Relaxed structures from a DFT study of interstitial H in AlP (F-43m)

They can include metastable forms and reference structures, such as a clean host or a free molecule. Learned potentials proposed many of the starting structures, and made any amorphous part.

A periodic cell (Al64HP64, charge +1), relaxed in r2SCAN:
129
Lattice="-10.9567 0 10.9567 0 10.9567 10.9567 -10.9567 10.9567 0" pbc="T T T"
Al -10.958 8.217 2.743
Al -13.696 10.955 2.744
P -4.066 4.09 4.072
P -6.862 6.891 4.066
P -9.584 9.591 4.105
P -12.319 12.327 4.105
Al -5.17 5.78 5.201
Al -8.216 8.248 5.49
Al -10.95 10.959 5.48
Al -13.658 13.694 5.49
H -6.462 4.668 5.963
P -9.592 6.858 6.829
P -12.324 9.589 6.84
P -6.846 9.607 6.848
P -15.05 12.319 6.826
P -9.581 12.33 6.845
P -12.303 15.068 6.848
P -4.066 6.887 6.891
P -7.059 3.904 7.02
Al -10.96 8.227 8.214
Al -5.5 8.248 8.229
Al -13.682 10.952 8.215
Al -8.221 10.967 8.225
Al -2.75 10.955 8.221
Al -10.942 13.691 8.225
Al -13.657 16.416 8.23
Al -10.954 19.167 8.22
Al -8.296 5.527 8.276
Al -16.368 13.634 8.262
P -9.608 4.093 9.6
P -6.844 6.848 9.587
P -12.323 6.851 9.579
P -15.064 9.593 9.578
P -9.586 9.587 9.585
P -4.113 9.588 9.597
P -17.819 12.324 9.584
P -12.322 12.326 9.585
P -6.843 12.329 9.589
P -15.057 15.075 9.589
P -9.582 15.07 9.589
P -12.321 17.805 9.598
Al -13.69 8.225 10.943
Al -16.43 10.96 10.947
Al -10.965 5.483 10.956
Al -8.22 8.222 10.96
Al -10.954 10.955 10.956
Al -5.485 10.958 10.965
Al -0.005 10.954 10.961
Al -19.176 13.696 10.97
Al -13.685 13.691 10.959
Al -8.223 13.688 10.951
Al -2.751 13.695 10.961
Al -16.435 16.435 10.967
Al -10.952 16.429 10.964
Al -13.696 19.173 10.964
Al -8.218 19.166 10.957
P -12.319 4.103 12.315
P -9.587 6.844 12.319
P -15.06 6.854 12.317
P -17.81 9.603 12.307
P -12.326 9.587 12.322
P -6.849 9.584 12.33
P -20.546 12.324 12.327
P -15.069 12.33 12.317
P -9.587 12.325 12.328
P -4.115 12.327 12.337
P -17.804 15.067 12.326
P -12.327 15.065 12.328
P -6.847 15.067 12.311
P -15.064 17.805 12.328
P -9.585 17.802 12.335
P -12.328 20.544 12.332
Al -10.951 2.742 13.694
Al -13.659 5.489 13.657
Al -8.216 5.481 13.695
Al -10.951 8.219 13.685
Al -16.422 8.26 13.652
Al -8.223 10.947 13.692
Al -19.172 10.963 13.694
Al -13.694 10.963 13.683
Al -16.433 13.697 13.694
Al -10.964 13.688 13.69
Al -5.503 13.693 13.68
Al -13.698 16.431 13.697
Al -8.22 16.411 13.678
Al -16.437 19.17 13.698
P -12.323 6.853 15.062
P -15.06 9.593 15.061
P -9.591 9.583 15.066
P -17.803 12.33 15.061
P -12.331 12.324 15.064
P -6.851 12.321 15.07
P -20.541 15.068 15.062
P -15.068 15.065 15.065
P -9.593 15.064 15.068
P -17.805 17.804 15.065
P -12.33 17.805 15.063
P -15.064 20.54 15.063
Al -13.665 8.248 16.428
Al -8.219 8.213 16.432
Al -10.983 10.931 16.426
Al -16.43 10.969 16.429
Al -8.333 13.582 16.408
Al -19.169 13.7 16.433
Al -13.702 13.694 16.433
Al -21.9 16.44 16.429
Al -16.436 16.434 16.434
Al -10.974 16.431 16.434
Al -13.698 19.17 16.437
Al -16.437 21.896 16.432
P -12.329 9.586 17.818
P -15.066 12.327 17.806
P -9.644 12.272 17.833
P -17.803 15.067 17.804
P -12.333 15.064 17.804
P -20.542 17.806 17.806
P -15.067 17.804 17.804
P -17.807 20.539 17.803
Al -16.436 13.699 19.173
Al -10.989 13.688 19.182
Al -19.17 16.435 19.172
Al -13.699 16.437 19.173
Al -16.433 19.172 19.172
Al -19.181 21.886 19.179
P -15.064 15.066 20.543
P -17.804 17.808 20.543
P -12.343 12.319 20.555
P -20.551 20.534 20.555
Al -16.43 16.44 21.902

A periodic cell (Al27HP27, charge +1), relaxed in r2SCAN:
55
Lattice="-8.2175 0 8.2175 0 8.2175 8.2175 -8.2175 8.2175 0" pbc="T T T"
Al -2.758 2.745 0.013
Al -5.471 5.459 0.021
Al -5.465 2.732 2.737
Al -2.741 5.473 2.738
Al -0.076 2.772 2.767
Al -8.171 5.456 2.752
Al -5.367 8.19 2.829
P -4.102 4.104 4.105
P -6.826 6.857 4.111
P -9.588 9.564 4.112
Al -8.216 13.642 5.429
Al -5.471 0.016 5.465
Al -8.17 2.748 5.466
Al -10.934 5.491 5.489
Al -5.458 5.476 5.476
Al -8.197 8.217 5.487
Al -10.951 10.95 5.471
P -4.083 6.843 6.847
P -12.317 9.59 6.849
P -6.827 9.587 6.844
P -9.576 12.318 6.843
P -6.825 4.119 6.855
P -9.573 6.862 6.852
Al -0.273 7.959 7.946
Al -5.364 2.836 8.198
Al -8.197 5.495 8.212
Al -10.936 8.228 8.219
Al -5.467 8.205 8.206
Al -8.205 10.944 8.21
Al -10.935 13.688 8.214
H -15.21 8.768 8.788
P -9.586 4.126 9.563
P -12.311 6.854 9.579
P -6.829 6.852 9.585
P -9.567 9.587 9.588
P -4.111 9.582 9.575
P -6.838 12.31 9.584
P -12.264 12.368 9.622
P -9.583 15.049 9.625
P -14.844 9.757 9.755
Al -5.458 5.5 10.958
Al -8.203 8.21 10.951
Al -2.757 8.229 10.957
Al -10.901 10.964 10.965
P -9.575 6.842 12.316
P -6.837 9.586 12.316
P -15.041 12.298 12.289
P -9.56 12.342 12.346
P -12.313 15.074 12.343
P -12.273 9.624 12.358
Al -10.948 8.203 13.682
Al -13.679 10.961 13.713
P -9.6 9.629 15.037
P -15.051 15.014 15.016
P -12.314 12.346 15.066

A periodic cell (Al27HP27, charge -1), relaxed in r2SCAN:
55
Lattice="-8.2175 0 8.2175 0 8.2175 8.2175 -8.2175 8.2175 0" pbc="T T T"
Al -2.772 5.492 2.737
Al -5.378 8.104 2.85
P -4.11 4.076 4.073
P -6.935 6.851 4.103
P -9.604 9.592 4.087
H -4.152 6.931 4.188
Al -2.944 8.04 5.287
Al -5.384 5.596 5.356
Al -2.76 2.731 5.455
Al -8.255 8.222 5.47
P -6.83 4.127 6.78
P -9.607 6.845 6.832
P -12.343 9.587 6.829
P -6.871 9.595 6.837
P -9.611 12.333 6.824
P -4.149 6.845 6.922
Al -5.529 2.728 8.197
Al -8.218 5.439 8.175
Al -2.757 5.474 8.217
Al -10.972 8.214 8.192
Al -5.51 8.222 8.227
Al -8.238 10.966 8.202
P -9.597 4.085 9.548
P -12.32 6.835 9.535
P -6.875 6.84 9.567
P -15.033 9.523 9.599
P -9.604 9.592 9.568
P -4.124 9.595 9.567
P -12.349 12.322 9.56
P -6.863 12.335 9.572
P -9.603 15.071 9.566
Al -8.211 2.708 10.904
Al -5.498 5.47 10.934
Al -8.223 8.213 10.933
Al -2.758 8.216 10.936
Al -10.973 10.974 10.933
Al -5.492 10.951 10.939
Al -8.249 13.696 10.941
P -9.556 6.823 12.272
P -6.866 9.59 12.303
P -12.353 9.677 12.304
P -15.094 12.324 12.302
P -9.603 12.323 12.306
P -12.346 15.062 12.304
Al -8.228 5.478 13.672
Al -5.496 8.216 13.673
Al -8.248 10.937 13.706
Al -13.725 10.976 13.681
Al -10.974 13.689 13.675
P -9.671 9.51 14.963
P -12.346 12.325 15.048
P -15.08 15.064 15.044
Al -8.247 8.245 16.397
Al -10.946 10.919 16.377
Al -13.706 13.699 16.412

A periodic cell (Al27HP27, charge -1), relaxed in r2SCAN:
55
Lattice="-8.2175 0 8.2175 0 8.2175 8.2175 -8.2175 8.2175 0" pbc="T T T"
Al -5.439 2.735 2.773
Al -8.191 5.483 2.78
Al -10.92 8.223 2.76
P -4.066 4.115 4.121
P -6.809 6.855 4.122
P -9.546 9.596 4.13
Al -8.18 2.73 5.489
Al -10.891 5.478 5.483
Al -5.442 5.477 5.489
Al -13.659 8.234 5.487
Al -8.173 8.213 5.494
Al -10.924 10.964 5.498
Al -5.481 11.002 5.545
Al -8.117 13.649 5.549
P -6.813 4.109 6.859
P -9.544 6.856 6.861
P -4.067 6.851 6.858
P -6.802 9.548 6.859
P -12.286 9.589 6.859
P -9.588 12.343 6.862
H -6.76 12.358 7.004
Al -5.658 13.473 8.024
Al -8.079 11.057 8.146
Al -10.906 2.733 8.227
Al -8.181 5.478 8.232
Al -16.403 8.23 8.235
Al -5.437 8.209 8.228
Al -13.659 10.953 8.228
Al -10.928 13.699 8.235
Al -10.943 8.192 8.258
P -12.378 6.769 9.501
P -9.55 4.108 9.601
P -6.808 6.854 9.599
P -15.029 9.59 9.602
P -9.532 9.608 9.551
P -4.072 9.592 9.602
P -12.292 12.33 9.6
P -9.554 15.073 9.609
P -6.84 12.313 9.7
Al -10.952 5.509 10.931
Al -13.631 8.183 10.933
Al -8.213 8.22 10.956
Al -10.911 10.926 10.951
Al -16.391 10.96 10.968
Al -13.658 13.696 10.965
P -9.541 6.82 12.34
P -12.306 9.591 12.326
P -6.816 9.581 12.33
P -15.017 12.327 12.31
P -9.55 12.316 12.335
P -12.286 15.068 12.344
Al -10.92 8.212 13.676
P -12.209 12.308 15.042
P -9.555 9.579 15.075
P -15.049 15.144 15.058

A periodic cell (Al27HP27, charge +1), relaxed in r2SCAN:
55
Lattice="-8.2175 0 8.2175 0 8.2175 8.2175 -8.2175 8.2175 0" pbc="T T T"
Al -2.757 5.468 2.751
Al -5.401 8.106 2.792
Al -0.26 3.029 3.011
P -4.118 4.094 4.115
P -6.858 6.825 4.115
P -9.618 9.572 4.148
Al -5.484 5.459 5.489
Al -8.196 8.209 5.495
Al -2.734 8.184 5.482
Al -10.993 10.949 5.518
Al -5.459 10.906 5.499
Al -8.227 13.675 5.488
P -6.874 4.104 6.849
P -9.589 6.848 6.836
P -4.109 6.827 6.849
P -12.345 9.569 6.868
P -6.841 9.574 6.863
P -9.59 12.308 6.859
Al -0.03 8.086 8.115
Al -5.456 2.787 8.188
Al -8.207 5.502 8.211
Al -10.944 8.207 8.219
Al -5.47 8.196 8.219
Al -8.217 10.937 8.226
Al -2.748 10.907 8.208
Al -5.468 13.643 8.213
Al -10.962 13.677 8.223
P -14.906 9.337 9.418
P -9.617 4.128 9.546
P -12.307 6.808 9.561
P -6.846 6.847 9.593
P -9.585 9.572 9.591
P -4.113 9.574 9.589
P -12.326 12.317 9.605
P -6.844 12.307 9.587
P -9.582 15.044 9.589
H -15.929 9.845 10.268
Al -5.461 5.497 10.947
Al -2.74 8.207 10.937
Al -8.217 8.205 10.962
Al -10.949 10.932 10.957
Al -5.481 10.938 10.96
Al -8.213 13.665 10.953
P -9.583 6.824 12.323
P -12.315 9.561 12.326
P -6.844 9.571 12.327
P -9.584 12.307 12.322
P -12.303 15.062 12.325
P -15.012 12.338 12.356
Al -8.216 10.933 13.685
Al -10.944 13.676 13.688
Al -13.687 16.42 13.681
P -15.028 15.003 15.025
P -9.577 9.563 15.058
P -12.307 12.3 15.055

A periodic cell (Al27HP27, charge +1), relaxed in HSE06:
55
Lattice="-8.2175 0 8.2175 0 8.2175 8.2175 -8.2175 8.2175 0" pbc="T T T"
Al -5.469 2.742 2.739
Al -8.195 5.469 2.738
Al -5.348 8.112 2.772
Al -0.285 3.025 2.996
P -4.087 4.108 4.103
P -6.82 6.842 4.101
P -9.6 9.557 4.128
Al -5.466 0.005 5.465
Al -8.196 2.74 5.47
Al -10.937 5.474 5.465
Al -5.452 5.473 5.478
Al -8.168 8.212 5.483
Al -5.463 10.932 5.486
Al -10.946 10.965 5.491
P -6.824 4.105 6.842
P -9.555 6.843 6.824
P -4.091 6.849 6.848
P -12.279 9.567 6.822
P -6.834 9.591 6.854
P -9.571 12.336 6.855
Al -5.372 2.773 8.146
Al -8.171 5.498 8.197
Al -10.904 8.211 8.203
Al -5.463 8.213 8.211
Al -0.06 8.186 8.195
Al -2.761 10.938 8.196
Al -8.202 10.959 8.22
Al -10.947 13.697 8.222
Al -5.464 13.678 8.214
P -14.832 9.408 9.437
P -9.604 4.139 9.526
P -12.263 6.812 9.549
P -6.836 6.861 9.584
P -9.566 9.589 9.582
P -4.11 9.593 9.582
P -12.307 12.33 9.6
P -6.832 12.329 9.584
P -9.585 15.063 9.607
H -15.296 10.288 10.463
Al -5.468 5.496 10.94
Al -2.76 8.213 10.941
Al -10.94 5.484 10.964
Al -8.201 8.224 10.956
Al -10.926 10.953 10.953
P -9.566 6.854 12.327
P -12.301 9.591 12.321
P -6.833 9.592 12.324
P -9.567 12.327 12.323
P -12.319 15.062 12.326
P -15.039 12.37 12.367
Al -10.942 8.212 13.697
Al -16.426 13.736 13.739
P -12.319 12.331 15.045
P -9.579 9.602 15.057
P -15.037 15.094 15.091

A periodic cell (Al27HP27, net moment 1 μB), relaxed in HSE06:
55
Lattice="-8.2175 0 8.2175 0 8.2175 8.2175 -8.2175 8.2175 0" pbc="T T T"
Al -0.014 0.003 0.017
Al -2.752 2.741 0.022
Al -5.494 5.482 0.026
Al -2.739 0.01 2.743
Al -5.489 2.74 2.758
Al -0.019 2.74 2.756
Al -8.221 5.485 2.753
Al -2.756 5.48 2.758
Al -5.489 8.226 2.758
P -4.125 4.115 4.128
P -6.858 6.858 4.124
P -9.601 9.589 4.128
Al -5.508 0.011 5.512
Al -8.227 2.735 5.499
Al -2.755 2.74 5.493
Al -5.492 5.483 5.496
Al -0.023 5.481 5.497
Al -8.232 8.214 5.501
Al -2.755 8.227 5.491
Al -5.492 10.97 5.495
P -6.861 4.112 6.862
P -9.606 6.844 6.862
P -4.121 6.858 6.86
P -12.338 9.59 6.865
P -6.864 9.588 6.868
P -9.604 12.329 6.863
Al -5.496 2.735 8.228
Al -8.229 5.479 8.236
Al -2.751 5.484 8.224
Al -10.966 8.216 8.236
Al -5.498 8.212 8.237
Al -8.232 10.956 8.235
P -9.602 4.115 9.606
P -6.856 6.842 9.614
P -12.341 6.856 9.608
P -15.082 9.594 9.605
P -9.598 9.59 9.603
P -4.125 9.589 9.602
P -12.334 12.326 9.579
P -6.86 12.329 9.606
P -9.598 15.068 9.6
Al -8.231 8.215 10.971
Al -10.973 10.972 10.977
Al -13.689 13.666 10.992
P -9.606 6.854 12.343
P -12.342 9.603 12.344
P -6.862 9.591 12.341
P -15.098 12.329 12.349
P -9.578 12.328 12.337
H -12.285 12.797 12.276
P -12.34 15.104 12.347
Al -10.983 13.671 13.698
P -9.603 9.594 15.085
P -12.346 12.331 15.099
P -15.083 15.066 15.086

A periodic cell (Al27HP27, charge -1), relaxed in HSE06:
55
Lattice="-8.2175 0 8.2175 0 8.2175 8.2175 -8.2175 8.2175 0" pbc="T T T"
Al -0.017 0.029 0.016
Al -2.76 2.765 0.021
Al -5.504 5.502 0.036
Al -2.739 0.06 2.741
Al -8.216 5.498 2.747
Al -5.495 2.748 2.753
Al -0.025 2.762 2.759
Al -2.751 5.492 2.753
Al -5.489 8.234 2.759
P -4.122 4.122 4.124
P -6.861 6.871 4.127
P -9.586 9.606 4.133
Al -5.508 0.061 5.51
Al -2.751 2.748 5.497
Al -8.228 2.766 5.487
Al -5.493 5.491 5.495
Al -0.038 5.5 5.506
Al -8.26 8.196 5.532
Al -2.76 8.236 5.488
P -9.669 6.767 6.788
P -6.868 4.134 6.868
P -4.126 6.873 6.862
P -12.332 9.605 6.881
P -6.85 9.578 6.857
P -9.596 12.334 6.871
Al -5.487 2.764 8.226
Al -8.221 5.543 8.241
Al -2.745 5.498 8.214
Al -10.931 8.189 8.198
Al -8.225 10.928 8.228
Al -5.531 8.186 8.271
P -12.296 12.323 9.546
P -9.596 4.135 9.595
P -12.338 6.874 9.603
P -15.077 9.617 9.606
P -9.591 9.566 9.601
P -4.132 9.607 9.585
P -6.869 12.335 9.598
P -9.6 15.092 9.6
P -6.765 6.75 9.695
Al -8.187 8.181 10.935
Al -10.977 10.984 10.976
Al -13.484 13.522 11.202
P -9.603 6.874 12.338
P -12.339 9.598 12.336
P -6.88 9.607 12.334
P -9.559 12.331 12.302
H -12.364 12.498 12.345
P -12.336 15.229 12.348
P -15.146 12.328 12.382
Al -11.16 13.566 13.527
Al -13.684 11.011 13.682
P -9.607 9.617 15.075
P -12.378 12.336 15.136
P -15.085 15.093 15.085

A periodic cell (Al27HP27, net moment 1 μB), relaxed in HSE06:
55
Lattice="-8.2175 0 8.2175 0 8.2175 8.2175 -8.2175 8.2175 0" pbc="T T T"
Al -8.188 5.487 2.734
Al -10.942 8.232 2.742
Al -5.454 2.75 2.751
Al -0.238 2.967 3.01
P -4.091 4.125 4.122
P -6.831 6.876 4.1
P -9.634 9.583 4.184
Al -8.189 2.741 5.476
Al -10.925 5.473 5.473
Al -5.464 5.499 5.474
Al -13.667 8.215 5.477
Al -8.192 8.23 5.491
Al -10.961 10.966 5.51
P -6.827 4.124 6.841
P -9.558 6.848 6.844
P -12.298 9.582 6.843
P -4.084 6.859 6.85
P -6.827 9.599 6.859
P -9.575 12.344 6.856
Al -10.935 2.731 8.22
Al -5.397 2.771 8.159
Al -13.666 5.466 8.212
Al -8.184 5.49 8.219
Al -10.928 8.216 8.213
Al -5.453 8.222 8.22
Al -8.203 10.969 8.22
Al -10.929 13.713 8.233
P -14.782 9.361 9.325
P -9.592 4.148 9.567
P -12.267 6.813 9.575
P -6.827 6.863 9.59
P -9.562 9.59 9.584
P -4.092 9.599 9.591
P -12.3 12.341 9.595
P -6.822 12.33 9.588
P -9.556 15.094 9.596
H -15.726 10.074 10.305
Al -10.933 5.478 10.966
Al -13.601 8.156 10.952
Al -8.198 8.224 10.965
Al -10.928 10.958 10.952
Al -13.674 13.71 10.951
P -9.567 6.858 12.332
P -12.307 9.596 12.317
P -6.82 9.591 12.329
P -9.554 12.331 12.317
P -12.296 15.066 12.324
P -15.021 12.369 12.363
Al -10.936 8.227 13.695
Al -13.674 10.948 13.702
Al -16.417 13.699 13.702
P -15.03 15.036 15.036
P -9.558 9.593 15.065
P -12.295 12.321 15.06
Al -16.41 16.378 16.366

A periodic cell (Al27HP27, charge +1), relaxed in DD-RSH-CAM:
55
Lattice="-8.2175 0 8.2175 0 8.2175 8.2175 -8.2175 8.2175 0" pbc="T T T"
Al -5.469 2.741 2.739
Al -8.195 5.469 2.738
Al -5.348 8.113 2.772
Al -0.283 3.023 2.994
P -4.087 4.108 4.103
P -6.82 6.842 4.101
P -9.6 9.556 4.128
Al -5.466 0.005 5.465
Al -8.196 2.74 5.47
Al -10.937 5.474 5.465
Al -5.452 5.473 5.478
Al -8.168 8.212 5.483
Al -5.463 10.932 5.486
Al -10.946 10.965 5.491
P -6.824 4.105 6.842
P -9.556 6.844 6.824
P -4.092 6.849 6.848
P -12.28 9.567 6.823
P -6.833 9.591 6.854
P -9.571 12.336 6.855
Al -5.373 2.773 8.146
Al -8.171 5.498 8.197
Al -10.904 8.211 8.203
Al -5.463 8.213 8.211
Al -0.059 8.187 8.196
Al -2.761 10.938 8.196
Al -8.202 10.959 8.22
Al -10.947 13.697 8.222
Al -5.464 13.678 8.214
P -14.832 9.408 9.437
P -9.604 4.14 9.525
P -12.263 6.812 9.549
P -6.836 6.861 9.584
P -9.566 9.589 9.583
P -4.11 9.593 9.582
P -12.307 12.331 9.6
P -6.832 12.329 9.584
P -9.585 15.063 9.608
H -15.3 10.285 10.459
Al -5.468 5.495 10.94
Al -2.759 8.212 10.941
Al -10.94 5.484 10.964
Al -8.201 8.224 10.956
Al -10.926 10.952 10.953
P -9.566 6.854 12.327
P -12.3 9.591 12.322
P -6.833 9.592 12.324
P -9.567 12.327 12.323
P -12.319 15.062 12.326
P -15.038 12.37 12.367
Al -10.941 8.211 13.698
Al -16.426 13.736 13.739
P -12.319 12.332 15.045
P -9.579 9.602 15.057
P -15.037 15.094 15.091

A periodic cell (Al27HP27, net moment 1 μB), relaxed in DD-RSH-CAM:
55
Lattice="-8.2175 0 8.2175 0 8.2175 8.2175 -8.2175 8.2175 0" pbc="T T T"
Al -0.014 0.003 0.017
Al -2.752 2.741 0.022
Al -5.494 5.482 0.026
Al -2.74 0.011 2.743
Al -5.489 2.74 2.758
Al -0.019 2.74 2.757
Al -8.221 5.485 2.753
Al -2.756 5.479 2.758
Al -5.489 8.226 2.758
P -4.125 4.115 4.128
P -6.858 6.858 4.124
P -9.6 9.59 4.128
Al -5.508 0.011 5.511
Al -8.228 2.735 5.499
Al -2.755 2.74 5.493
Al -5.492 5.483 5.496
Al -0.023 5.481 5.497
Al -8.232 8.214 5.501
Al -2.754 8.227 5.491
Al -5.493 10.969 5.496
P -6.861 4.112 6.862
P -9.606 6.845 6.863
P -4.121 6.859 6.86
P -12.339 9.59 6.865
P -6.864 9.588 6.868
P -9.604 12.329 6.863
Al -5.496 2.735 8.229
Al -8.229 5.479 8.236
Al -2.751 5.484 8.224
Al -10.966 8.216 8.236
Al -5.497 8.212 8.237
Al -8.232 10.956 8.235
P -9.602 4.115 9.606
P -6.856 6.842 9.614
P -12.342 6.856 9.608
P -15.082 9.594 9.605
P -9.598 9.589 9.603
P -4.125 9.589 9.601
P -12.334 12.326 9.58
P -6.86 12.329 9.606
P -9.599 15.069 9.601
Al -8.231 8.214 10.972
Al -10.973 10.971 10.976
Al -13.689 13.667 10.992
P -9.606 6.854 12.344
P -12.342 9.603 12.344
P -6.862 9.592 12.341
P -15.096 12.33 12.349
P -9.58 12.329 12.337
H -12.285 12.791 12.276
P -12.34 15.104 12.347
Al -10.983 13.672 13.698
P -9.603 9.594 15.085
P -12.346 12.331 15.098
P -15.083 15.066 15.086

A periodic cell (Al27HP27, charge -1), relaxed in DD-RSH-CAM:
55
Lattice="-8.2175 0 8.2175 0 8.2175 8.2175 -8.2175 8.2175 0" pbc="T T T"
Al -0.017 0.029 0.016
Al -2.76 2.765 0.021
Al -5.504 5.501 0.036
Al -2.739 0.061 2.741
Al -8.216 5.498 2.747
Al -5.494 2.748 2.753
Al -0.025 2.762 2.759
Al -2.751 5.492 2.753
Al -5.489 8.234 2.759
P -4.122 4.122 4.124
P -6.862 6.871 4.127
P -9.586 9.606 4.133
Al -5.508 0.061 5.51
Al -2.751 2.748 5.497
Al -8.229 2.767 5.487
Al -5.493 5.491 5.495
Al -0.038 5.5 5.506
Al -8.26 8.195 5.532
Al -2.76 8.236 5.488
P -9.67 6.766 6.787
P -6.868 4.134 6.868
P -4.126 6.873 6.862
P -12.332 9.606 6.881
P -6.85 9.578 6.857
P -9.596 12.334 6.871
Al -5.487 2.764 8.226
Al -8.221 5.544 8.241
Al -2.745 5.498 8.214
Al -10.931 8.189 8.198
Al -8.225 10.927 8.228
Al -5.531 8.186 8.271
P -12.296 12.323 9.547
P -9.596 4.135 9.595
P -12.338 6.874 9.603
P -15.077 9.617 9.606
P -9.591 9.566 9.601
P -4.132 9.607 9.585
P -6.869 12.336 9.598
P -9.6 15.092 9.6
P -6.764 6.749 9.697
Al -8.186 8.18 10.934
Al -10.977 10.983 10.976
Al -13.483 13.521 11.203
P -9.603 6.874 12.338
P -12.339 9.598 12.335
P -6.88 9.607 12.334
P -9.56 12.332 12.302
H -12.364 12.499 12.345
P -12.336 15.229 12.348
P -15.146 12.329 12.382
Al -11.161 13.565 13.526
Al -13.684 11.01 13.682
P -9.607 9.618 15.075
P -12.378 12.336 15.135
P -15.085 15.093 15.084

A periodic cell (Al27HP27, net moment 1 μB), relaxed in DD-RSH-CAM:
55
Lattice="-8.2175 0 8.2175 0 8.2175 8.2175 -8.2175 8.2175 0" pbc="T T T"
Al -5.452 2.742 2.743
Al -8.185 5.475 2.733
Al -0.53 3.293 3.295
P -4.083 4.102 4.112
P -6.82 6.85 4.105
P -9.596 9.531 4.143
Al -8.188 2.734 5.472
Al -10.921 5.471 5.47
Al -5.446 5.475 5.468
Al -13.669 8.215 5.472
Al -8.176 8.207 5.492
Al -10.93 10.948 5.481
P -6.819 4.113 6.834
P -9.562 6.848 6.846
P -4.075 6.845 6.841
P -12.301 9.579 6.846
P -9.564 12.323 6.847
P -6.82 9.591 6.852
Al -13.667 5.47 8.214
Al -8.169 5.493 8.201
Al -10.926 8.216 8.218
Al -5.442 8.211 8.208
Al -13.631 10.979 8.176
Al -8.195 10.961 8.216
Al -10.923 13.689 8.215
P -14.89 9.42 9.442
P -9.577 4.138 9.518
P -12.268 6.817 9.576
P -6.817 6.859 9.581
P -9.556 9.59 9.582
P -4.087 9.591 9.583
P -12.291 12.328 9.586
P -6.819 12.325 9.583
P -9.557 15.066 9.582
H -15.717 10.213 10.265
Al -13.653 13.712 10.935
Al -10.941 16.425 10.938
Al -10.909 5.455 10.968
Al -13.601 8.149 10.974
Al -8.188 8.225 10.955
Al -10.923 10.951 10.952
P -9.546 6.855 12.316
P -12.294 9.585 12.323
P -6.819 9.591 12.323
P -9.553 12.325 12.317
P -14.972 12.355 12.341
P -12.294 15.065 12.323
Al -10.922 8.206 13.682
Al -13.658 10.94 13.706
Al -16.414 13.674 13.678
P -15.03 15.043 15.039
P -9.56 9.581 15.054
P -12.294 12.327 15.063
Al -10.936 10.937 16.423
Al -16.426 16.374 16.372

A periodic cell (Al27HP27, atomic moments summing to 0.5 μB), relaxed in r2SCAN:
55
Lattice="-8.2175 0 8.2175 0 8.2175 8.2175 -8.2175 8.2175 0" pbc="T T T"
Al -2.75 5.453 2.736
Al -5.502 8.212 2.76
Al -8.201 10.913 2.778
H -6.8 9.624 3.502
P -4.127 4.093 4.107
P -6.866 6.817 4.11
P -9.623 9.569 4.115
Al -2.762 2.72 5.476
Al -5.492 5.453 5.476
Al -0.019 5.469 5.48
Al -8.232 8.199 5.468
Al -2.746 8.192 5.48
Al -5.494 10.938 5.462
P -6.87 4.096 6.846
P -4.123 6.83 6.846
P -12.343 9.569 6.846
P -6.864 9.575 6.841
P -9.605 12.313 6.844
P -9.601 6.835 6.851
Al -5.474 2.738 8.196
Al -8.239 5.456 8.222
Al -10.975 8.192 8.219
Al -5.495 8.2 8.208
Al -0.035 8.177 8.207
Al -8.23 10.937 8.208
Al -2.751 10.947 8.229
Al -10.972 13.674 8.214
Al -5.486 13.679 8.224
P -15.07 9.568 9.54
P -9.583 4.081 9.609
P -12.341 6.837 9.6
P -6.865 6.837 9.581
P -9.599 9.571 9.58
P -4.127 9.572 9.583
P -12.339 12.313 9.59
P -6.863 12.31 9.583
P -9.608 15.046 9.593
Al -5.489 5.474 10.949
Al -10.956 10.94 10.948
Al -8.233 8.197 10.952
Al -2.762 8.199 10.955
Al -5.494 10.936 10.951
Al -8.231 13.668 10.953
P -9.602 6.834 12.325
P -12.312 9.577 12.328
P -6.864 9.572 12.324
P -15.072 12.347 12.333
P -9.602 12.314 12.332
P -12.34 15.051 12.332
Al -5.498 8.198 13.694
Al -8.232 10.934 13.692
Al -10.973 13.676 13.704
P -9.607 9.578 15.073
P -12.344 12.31 15.07
P -15.079 15.05 15.073

A periodic cell (Al27HP27, atomic moments summing to 0.5 μB), relaxed in r2SCAN:
55
Lattice="-8.2175 0 8.2175 0 8.2175 8.2175 -8.2175 8.2175 0" pbc="T T T"
Al -2.7 0.012 2.704
Al -5.456 2.74 2.726
Al -8.191 5.478 2.725
P -4.089 4.114 4.092
P -6.828 6.853 4.093
P -9.569 9.585 4.096
Al -5.481 0.017 5.484
Al -8.194 2.739 5.464
Al -2.721 2.739 5.46
Al -5.459 5.481 5.461
Al -8.204 8.208 5.468
P -6.826 4.111 6.83
P -9.578 6.833 6.825
P -4.091 6.852 6.83
P -12.304 9.589 6.834
P -6.834 9.577 6.838
P -9.571 12.325 6.833
Al -10.935 2.735 8.21
Al -5.462 2.736 8.198
Al -13.682 5.484 8.218
Al -8.198 5.474 8.204
Al -2.722 5.478 8.194
Al -16.416 8.217 8.203
Al -10.934 8.209 8.199
Al -5.465 8.206 8.209
Al -8.199 10.95 8.203
P -9.572 4.112 9.574
P -6.821 6.831 9.585
P -12.31 6.858 9.578
P -15.05 9.592 9.571
P -9.565 9.58 9.569
P -4.093 9.586 9.571
P -12.303 12.323 9.552
P -6.83 12.325 9.574
P -9.566 15.062 9.567
Al -8.21 2.734 10.94
Al -10.938 5.483 10.943
Al -13.678 8.227 10.947
Al -8.194 8.209 10.939
Al -10.934 10.959 10.936
Al -13.66 13.66 10.971
P -9.575 6.859 12.314
P -12.312 9.603 12.315
P -6.83 9.591 12.308
P -15.082 12.321 12.322
P -9.551 12.324 12.304
P -12.308 15.123 12.314
H -12.358 12.962 12.355
Al -8.215 5.483 13.685
Al -10.945 8.227 13.681
Al -13.688 10.965 13.69
Al -10.962 13.664 13.666
P -9.566 9.591 15.051
P -12.319 12.322 15.083
P -15.051 15.065 15.053
